Trigonal CuBi2PbO6 from first principles

CuBi2PbO6 was built from FeBi2PbO6 (R3) by rearranging the Pb and Bi atoms into a pattern of space group R3, then replacing Fe by Cu.

Structure relaxed by PBEsol in the program VASP. Relaxed separately: the machine-learned potential MACE-MPA-0.

Computing times, on virtual CPUs of a shared AMD EPYC server
Method | k-points | One run
PBEsol (VASP) | 6×6×6 | not given
MACE-MPA-0 | n/a | under 1 s on 1 CPU
PBEsol+DMFT (w2dynamics) | 8×8×8 | 26 min on 16 CPUs
One run is the wall time to compute the 20-atom cell from scratch, at fixed geometry with those k-points, plus any analysis of its bands, orbitals and charges, which differs between methods. DMFT's k-points and times are for primitive cells, which can have fewer atoms, and one run covers its bands and all the iterations of its loop.

The density of states is a broadened average over interpolated bands, and can be 20% or more from the value at the Fermi level itself.

Method | Formation energy (eV/atom) | Volume per atom (Å³) | Density of states within 0.4 eV of E_F (states/eV per atom)
PBEsol | −0.959 | 13.85 | 0.40
MACE-MPA-0 | n/a | 14.62 | n/a

It has no band gap in PBEsol, and the states at the Fermi level are mainly Cu d and O p. Dynamical mean-field theory (PBEsol+DMFT in w2dynamics; U = 9.4 eV and J = 0.98 eV on Cu d; a static U of 8 eV on O p) describes the paramagnet at 600 K. Such results depend on U and J, and a gap is typically 0.6 eV off. The paramagnet is an insulator, whose states are 32% Cu d just below the gap and 20% just above. It has a gap of about 0.8 eV and unscreened d moments of up to 0.9 μB.

At 0 K, MACE-MPA-0 finds almost no stiffness against one strain.

The crystal is trigonal, R3 (No. 146, hexagonal axes), with a = 5.773 Å, c = 28.795 Å. Its sites are O 9b (0.3158, 0.0941, 0.0568), 9b (0.0854, 0.3535, 0.2226), 9b (0.5921, 0.0361, 0.1372), 9b (0.3012, 0.2482, 0.2994); Cu 3a (0, 0, 0.7563), 3a (0, 0, 0.2565); Pb 3a (0, 0, 0.0011), 3a (0, 0, 0.3682); Bi 3a (0, 0, 0.5047), 3a (0, 0, 0.6160), 3a (0, 0, 0.1102), 3a (0, 0, 0.8660).